Relaxed structures: Ga2AsSb

In Ga2AsSb, every As atom was replaced by N or P. Each began in the structure of Ga2AsSb, and the atoms and the lattice relaxed within its symmetry.

Ga2NSb (P3m1), unstable to distortion according to a learned potential, relaxed in PBE (VASP):
{"group": "P3m1", "cell": {"a": 3.666, "c": 6.787}, "sites": [["Ga", "1b", "1/3", "2/3", 0.0831], ["Ga", "1c", "2/3", "1/3", 0.4387], ["N", "1b", "1/3", "2/3", 0.3716], ["Sb", "1c", "2/3", "1/3", 0.8546]]}

Ga2PSb (P3m1), held on the lattice of Ga2AsSb, relaxed in PBE (VASP):
{"group": "P3m1", "cell": {"a": 4.224, "c": 6.963}, "sites": [["Ga", "1b", "1/3", "2/3", 0.0228], ["Ga", "1c", "2/3", "1/3", 0.4788], ["P", "1b", "1/3", "2/3", 0.3727], ["Sb", "1c", "2/3", "1/3", 0.8737]]}
